Relaxed structures: Hf3Co4Si4

In Hf3Co4Si4, a fraction x of the Hf atoms was replaced by Zr. Every composition used one cell of 11 atoms with 3 of these sites, and the atoms and the lattice relaxed.

Hf2ZrCo4Si4 (Immm), relaxed in PBEsol (VASP):
{"group": "Immm", "cell": {"a": 3.727, "b": 6.393, "c": 12.525}, "sites": [["Co", "8l", 0, 0.3001, 0.324], ["Hf", "4j", 0, 0.5, 0.1279], ["Si", "4h", 0, 0.1938, 0.5], ["Si", "4i", 0, 0, 0.2163], ["Zr", "2a", 0, 0, 0]]}

HfZr2Co4Si4 (Imm2), relaxed in PBEsol (VASP):
{"group": "Imm2", "cell": {"a": 3.741, "b": 6.395, "c": 12.561}, "sites": [["Co", "4d", 0, 0.2997, 0.3243], ["Co", "4d", 0, 0.3012, 0.6765], ["Hf", "2b", 0, 0.5, 0.8718], ["Si", "2a", 0, 0, 0.2162], ["Si", "2a", 0, 0, 0.7842], ["Si", "4d", 0, 0.1946, 0.4996], ["Zr", "2a", 0, 0, 0.9999], ["Zr", "2b", 0, 0.5, 0.1272]]}

Zr3Co4Si4 (Immm), relaxed in PBEsol (VASP):
{"group": "Immm", "cell": {"a": 3.755, "b": 6.397, "c": 12.597}, "sites": [["Co", "8l", 0, 0.3008, 0.3238], ["Si", "4h", 0, 0.1954, 0.5], ["Si", "4i", 0, 0, 0.2157], ["Zr", "2a", 0, 0, 0], ["Zr", "4j", 0, 0.5, 0.1275]]}
